Relaxed structures: IrAgCuAl9

Biaxial strain was applied to IrAgCuAl9 in the (001) plane. Positive strain is tensile. The atoms and the rest of the lattice relaxed, so that the only stress is the imposed one.

IrAgCuAl9 (P4mm), +0.75% biaxial strain in the (001) plane, relaxed in PBEsol (GPAW):
{"group": "P4mm", "cell": {"a": 3.961, "c": 11.681}, "sites": [["Ag", "1a", 0, 0, 0.9949], ["Al", "1b", 0.5, 0.5, 0.3408], ["Al", "1b", 0.5, 0.5, 0.6626], ["Al", "1b", 0.5, 0.5, 0.9965], ["Al", "2c", 0, 0.5, 0.1752], ["Al", "2c", 0, 0.5, 0.5038], ["Al", "2c", 0, 0.5, 0.8209], ["Cu", "1a", 0, 0, 0.3411], ["Ir", "1a", 0, 0, 0.6644]]}

IrAgCuAl9 (P4mm), +1.5% biaxial strain in the (001) plane, relaxed in PBEsol (GPAW):
{"group": "P4mm", "cell": {"a": 3.99, "c": 11.607}, "sites": [["Ag", "1a", 0, 0, 0.9947], ["Al", "1b", 0.5, 0.5, 0.3408], ["Al", "1b", 0.5, 0.5, 0.6624], ["Al", "1b", 0.5, 0.5, 0.9965], ["Al", "2c", 0, 0.5, 0.1754], ["Al", "2c", 0, 0.5, 0.5038], ["Al", "2c", 0, 0.5, 0.8206], ["Cu", "1a", 0, 0, 0.3415], ["Ir", "1a", 0, 0, 0.6643]]}

IrAgCuAl9 (P4mm), +2.25% biaxial strain in the (001) plane, relaxed in PBEsol (GPAW):
{"group": "P4mm", "cell": {"a": 4.02, "c": 11.535}, "sites": [["Ag", "1a", 0, 0, 0.9945], ["Al", "1b", 0.5, 0.5, 0.3409], ["Al", "1b", 0.5, 0.5, 0.6623], ["Al", "1b", 0.5, 0.5, 0.9964], ["Al", "2c", 0, 0.5, 0.1756], ["Al", "2c", 0, 0.5, 0.504], ["Al", "2c", 0, 0.5, 0.8203], ["Cu", "1a", 0, 0, 0.342], ["Ir", "1a", 0, 0, 0.6641]]}

IrAgCuAl9 (P4mm), +2.25% biaxial strain in the (001) plane, other dimensions held, relaxed in PBEsol (GPAW):
{"group": "P4mm", "cell": {"a": 4.02, "c": 11.766}, "sites": [["Ag", "1a", 0, 0, 0.994], ["Al", "1b", 0.5, 0.5, 0.3416], ["Al", "1b", 0.5, 0.5, 0.6625], ["Al", "1b", 0.5, 0.5, 0.9956], ["Al", "2c", 0, 0.5, 0.1754], ["Al", "2c", 0, 0.5, 0.505], ["Al", "2c", 0, 0.5, 0.8195], ["Cu", "1a", 0, 0, 0.3422], ["Ir", "1a", 0, 0, 0.6643]]}
